Relaxed structures: MgSiN2

In MgSiN2, one Si atom in 8 was replaced by Mn or Pt. All runs used one cell of 32 atoms, in which the atoms and the lattice relaxed.

Mn substituting for Si in MgSiN2 (Pna21), 1 in 8, spin-polarized, relaxed in HSE06:
32
Lattice="-5.3214 -0.0244 -4.9749 5.3229 0.0321 -4.9763 -0.0353 -6.4762 4.9805" pbc="T T T"
Mg -0.453 -0.789 -7.484
N -0.374 -3.946 -5.674
N 2.189 -2.167 -5.374
N -0.635 -0.942 -5.38
Mn 0.365 -2.422 -4.951
Mg 0.428 -5.673 -4.946
Si -2.328 -0.815 -4.911
Si 3.082 -0.764 -4.914
N -5.079 -2.665 -3.164
N -2.412 -0.626 -3.183
N 2.931 -0.589 -3.182
N 0.224 -2.637 -3.141
N 3.213 -4.235 -2.897
N 0.558 -5.466 -2.844
N -2.104 -4.264 -2.837
Mg -3.12 -2.448 -2.487
Mg 2.203 -2.421 -2.509
Mg -0.463 -0.782 -2.482
Si -3.071 -5.676 -2.416
Si 2.26 -5.639 -2.42
Si -0.41 -4.074 -2.401
N -2.974 -5.862 -0.688
N 2.382 -5.831 -0.693
N -0.267 -3.849 -0.68
N 2.058 -2.215 -0.371
N -0.543 -0.984 -0.355
Mg 0.445 -5.683 -0.003
Mg -2.216 -4.046 -0.015
Mg 3.065 -4.02 0.03
Si 0.365 -2.421 0.075
N 0.56 -5.472 2.099
Si -0.419 -4.078 2.54

Mn substituting for Si in MgSiN2 (Pna21), 1 in 8, spin-polarized, relaxed in PBEsol:
32
Lattice="-5.3047 -0.0158 -4.9813 5.3136 0.0356 -4.9906 -0.0356 -6.5248 4.9987" pbc="T T T"
Mg -0.436 -0.79 -7.482
N -0.334 -3.969 -5.673
N 2.161 -2.167 -5.393
N -0.605 -0.917 -5.385
Mn 0.365 -2.429 -4.958
Mg 0.425 -5.717 -4.945
Si -2.306 -0.807 -4.92
Si 3.071 -0.757 -4.928
N -5.064 -2.675 -3.164
N 0.219 -2.67 -3.153
N -2.402 -0.624 -3.184
N 2.925 -0.595 -3.187
N 3.204 -4.254 -2.893
N 0.556 -5.507 -2.844
N -2.106 -4.289 -2.838
Mg -3.105 -2.458 -2.493
Mg 2.2 -2.435 -2.513
Mg -0.446 -0.793 -2.502
Si -3.061 -5.712 -2.412
Si 2.261 -5.673 -2.417
Si -0.409 -4.108 -2.398
N -2.966 -5.898 -0.677
N 2.385 -5.859 -0.683
N -0.272 -3.875 -0.672
N 2.065 -2.23 -0.374
N -0.545 -1 -0.367
Mg 0.443 -5.709 0.005
Mg -2.233 -4.067 -0.007
Mg 3.07 -4.039 0.035
Si 0.366 -2.439 0.075
N 0.553 -5.514 2.105
Si -0.411 -4.107 2.55

Mn substituting for Si in MgSiN2 (Pna21), 1 in 8, spin-polarized, relaxed in r2SCAN:
32
Lattice="-5.3273 -0.025 -4.982 5.3251 0.0302 -4.9794 -0.0327 -6.4835 4.984" pbc="T T T"
Mg -0.456 -0.793 -7.487
N -0.374 -3.961 -5.684
N 2.187 -2.171 -5.376
N -0.637 -0.937 -5.385
Mg 0.425 -5.684 -4.951
Mn 0.368 -2.431 -4.96
Si -2.33 -0.816 -4.916
Si 3.084 -0.762 -4.916
N -5.085 -2.668 -3.168
N -2.416 -0.628 -3.185
N 2.934 -0.589 -3.183
N 0.228 -2.638 -3.139
N 3.213 -4.241 -2.902
N 0.557 -5.474 -2.848
N -2.107 -4.268 -2.841
Mg -3.125 -2.451 -2.494
Mg 2.204 -2.424 -2.512
Mg -0.462 -0.785 -2.492
Si -3.074 -5.683 -2.421
Si 2.261 -5.647 -2.422
Si -0.41 -4.078 -2.403
N -2.979 -5.87 -0.691
N 2.383 -5.838 -0.693
N -0.269 -3.853 -0.68
N 2.062 -2.22 -0.37
N -0.544 -0.986 -0.359
Mg 0.445 -5.69 -0.006
Mg -2.22 -4.053 -0.019
Mg 3.071 -4.025 0.031
Si 0.366 -2.424 0.075
N 0.562 -5.479 2.096
Si -0.419 -4.085 2.54

Pt substituting for Si in MgSiN2 (Pna21), 1 in 8, spin-polarized, relaxed in HSE06:
32
Lattice="-5.3331 -0.0144 -5.0043 5.3883 -0.0104 -5.0631 -0.03 -6.4528 5.0176" pbc="T T T"
Mg -0.434 -0.82 -7.583
N -0.309 -4.021 -5.807
N 2.407 -2.263 -5.595
N -0.704 -0.854 -5.469
Mg 0.504 -5.666 -4.994
Si 3.164 -0.799 -4.995
Pt 0.556 -2.283 -4.938
Si -2.363 -0.803 -4.947
N 2.94 -0.649 -3.263
N -2.445 -0.605 -3.22
N 3.263 -4.251 -2.968
N 0.177 -2.57 -3.027
N 0.601 -5.447 -2.889
N -2.073 -4.305 -2.905
Mg -3.103 -2.484 -2.597
Si -3.075 -5.69 -2.477
Si 2.305 -5.648 -2.477
Mg 2.227 -2.447 -2.471
Si -0.403 -4.089 -2.411
Mg -0.497 -0.728 -2.449
N -3.007 -5.861 -0.74
N 2.438 -5.861 -0.748
N -0.252 -3.862 -0.69
N 2.076 -2.249 -0.347
N -0.524 -0.964 -0.322
Mg 0.499 -5.675 -0.02
Mg -2.186 -4.096 -0.017
Mg 3.168 -4.04 -0.011
Si 0.368 -2.428 0.076
N 0.239 -2.632 1.81
N 0.577 -5.462 2.055
Si -0.407 -4.072 2.541

Pt substituting for Si in MgSiN2 (Pna21), 1 in 8, spin-polarized, relaxed in PBEsol:
32
Lattice="-5.329 -0.0159 -5.0061 5.4017 -0.0049 -5.0837 -0.0429 -6.4781 5.0314" pbc="T T T"
Mg -0.414 -0.831 -7.58
N -0.284 -4.02 -5.81
N 2.431 -2.259 -5.632
N -0.69 -0.848 -5.471
Mg 0.509 -5.684 -4.996
Pt 0.592 -2.292 -4.95
Si -2.354 -0.807 -4.953
Si 3.179 -0.792 -5.012
N 2.95 -0.655 -3.273
N -2.448 -0.608 -3.219
N 3.262 -4.257 -2.975
N 0.15 -2.585 -3.036
N 0.596 -5.474 -2.89
N -2.084 -4.325 -2.912
Mg -3.1 -2.496 -2.605
Si -3.08 -5.715 -2.477
Si 2.306 -5.664 -2.482
Mg 2.216 -2.454 -2.488
Mg -0.495 -0.731 -2.461
Si -0.411 -4.11 -2.414
N -3.011 -5.882 -0.733
N 2.444 -5.869 -0.747
N -0.257 -3.881 -0.686
N 2.08 -2.259 -0.355
N -0.518 -0.963 -0.327
Mg 0.499 -5.701 -0.015
Mg -2.198 -4.11 -0.01
Mg 3.176 -4.044 -0.016
Si 0.367 -2.437 0.073
N 0.234 -2.641 1.812
N 0.562 -5.485 2.064
Si -0.413 -4.083 2.55

Pt substituting for Si in MgSiN2 (Pna21), 1 in 8, spin-polarized, relaxed in r2SCAN:
32
Lattice="-5.3379 -0.0154 -5.0091 5.3984 -0.008 -5.0736 -0.0347 -6.4578 5.0262" pbc="T T T"
Mg -0.43 -0.824 -7.594
N -0.307 -4.024 -5.818
N 2.425 -2.26 -5.614
N -0.713 -0.843 -5.484
Mg 0.505 -5.666 -4.997
Si -2.368 -0.804 -4.953
Si 3.174 -0.795 -5.005
Pt 0.568 -2.273 -4.939
N 2.948 -0.65 -3.27
N -2.447 -0.606 -3.224
N 3.266 -4.251 -2.976
N 0.172 -2.573 -3.015
N 0.601 -5.452 -2.891
N -2.077 -4.31 -2.908
Mg -3.107 -2.488 -2.602
Si -3.081 -5.696 -2.48
Si 2.308 -5.65 -2.481
Mg 2.226 -2.447 -2.478
Mg -0.498 -0.728 -2.454
Si -0.407 -4.095 -2.41
N -3.017 -5.866 -0.74
N 2.443 -5.861 -0.75
N -0.256 -3.868 -0.686
N 2.078 -2.252 -0.348
N -0.522 -0.963 -0.321
Mg 0.501 -5.685 -0.021
Mg -2.193 -4.1 -0.018
Mg 3.176 -4.039 -0.012
Si 0.368 -2.432 0.077
N 0.239 -2.635 1.813
N 0.574 -5.468 2.056
Si -0.41 -4.075 2.545
